Relaxed structures: RuO2

In RuO2, one Ru atom in 8 was replaced by Sn, Sb or Ir. All runs used one cell of 24 atoms, in which the atoms and the lattice relaxed.

Sn substituting for Ru in RuO2 (P42/mnm), 1 in 8, relaxed in PBEsol (VASP):
{"group": "Immm", "cell": {"a": 6.374, "b": 6.378, "c": 12.452}, "sites": [["O", "4g", 0, 0.1819, 0], ["O", "4h", 0, 0.1915, 0.5], ["O", "8l", 0, 0.1961, 0.2506], ["O", "8m", 0.1943, 0.5, 0.3758], ["O", "8m", 0.1986, 0.5, 0.1314], ["Ru", "2b", 0, 0.5, 0.5], ["Ru", "4i", 0, 0, 0.1276], ["Ru", "4i", 0, 0, 0.3729], ["Ru", "4j", 0, 0.5, 0.2525], ["Sn", "2d", 0, 0.5, 0]]}

Sb substituting for Ru in RuO2 (P42/mnm), 1 in 8, relaxed in PBEsol (VASP):
{"group": "Immm", "cell": {"a": 6.352, "b": 6.368, "c": 12.477}, "sites": [["O", "4e", 0.1922, 0, 0], ["O", "4f", 0.1874, 0, 0.5], ["O", "8l", 0, 0.3043, 0.1289], ["O", "8l", 0, 0.3056, 0.3758], ["O", "8m", 0.1945, 0, 0.2486], ["Ru", "2b", 0, 0.5, 0.5], ["Ru", "4i", 0, 0, 0.1255], ["Ru", "4i", 0, 0, 0.3713], ["Ru", "4j", 0, 0.5, 0.2525], ["Sb", "2d", 0, 0.5, 0]]}

Ir substituting for Ru in RuO2 (P42/mnm), 1 in 8, relaxed in PBEsol (VASP):
{"group": "Immm", "cell": {"a": 6.316, "b": 6.318, "c": 12.422}, "sites": [["Ir", "2d", 0, 0.5, 0], ["O", "4e", 0.1939, 0, 0], ["O", "4f", 0.1906, 0, 0.5], ["O", "8l", 0, 0.3056, 0.1262], ["O", "8l", 0, 0.3065, 0.375], ["O", "8m", 0.194, 0, 0.25], ["Ru", "2b", 0, 0.5, 0.5], ["Ru", "4i", 0, 0, 0.1248], ["Ru", "4i", 0, 0, 0.3742], ["Ru", "4j", 0, 0.5, 0.2507]]}
